Trigonal CoPt2NiSi2 from first principles

The starting structure is that of NiSi2 (Fm-3m), with 1/2 of the Si replaced by Pt and 1/2 of the Ni replaced by Co in one ordered arrangement.

Our DFT code relaxed the cell in LDA, with our DFT code's soft PAW datasets, plane waves to 420 eV, Gaussian smearing of 0.1 eV. That geometry also served for r2SCAN (our DFT code) and PBE (VASP).

Computing times, on virtual CPUs of a shared Intel Xeon (Granite Rapids) server
Method | k-points | One run
LDA (our DFT code) | 12×12×12 | 2.9 min on 4 CPUs
PBE (VASP) | 12×12×12 | not given
r2SCAN (our DFT code) | 12×12×12 | 2 min on 6 CPUs
One run is the wall time to compute the 6-atom cell from scratch, at fixed geometry with those k-points, plus any analysis of its bands, orbitals and charges, which differs between methods.

A machine-learned potential finds that this structure, once disturbed, distorts and gains at least 137 meV per atom. The density of states is a broadened average over interpolated bands, and can be 20% or more from the value at the Fermi level itself. Bulk CoPt2NiSi2 was computed with parallel spins. At its relaxed geometry under LDA, the lower of two antiparallel starts ends within 15 meV per magnetic atom, so the true order is left open.

Property | LDA | r2SCAN | PBE
Formation energy (eV/atom) | −0.245 | n/a | n/a
Spin moment per atom (μB) | 0.30 | 0.35 | 0.30
Volume per atom (Å³) | 13.96 | n/a | n/a
Density of states at E_F (states/eV per atom) | 0.77 | 0.32 | 0.68

It has no band gap in LDA. The machine-learned potential SevenNet-l3i5 has no result, as it relaxes the parent to another structure.

The crystal is trigonal (R-3m). Its primitive cell in POSCAR format:
CoPt2NiSi2
1.0
1.7999 3.1175 0
-1.7999 3.1175 0
0 -2.0783 7.4612
Si Co Ni Pt
2 1 1 2
Direct
0.1139 0.1139 0.3417
0.8861 0.8861 0.6583
0 0 0
0.5 0.5 0.5
0.3903 0.3903 0.1708
0.6097 0.6097 0.8292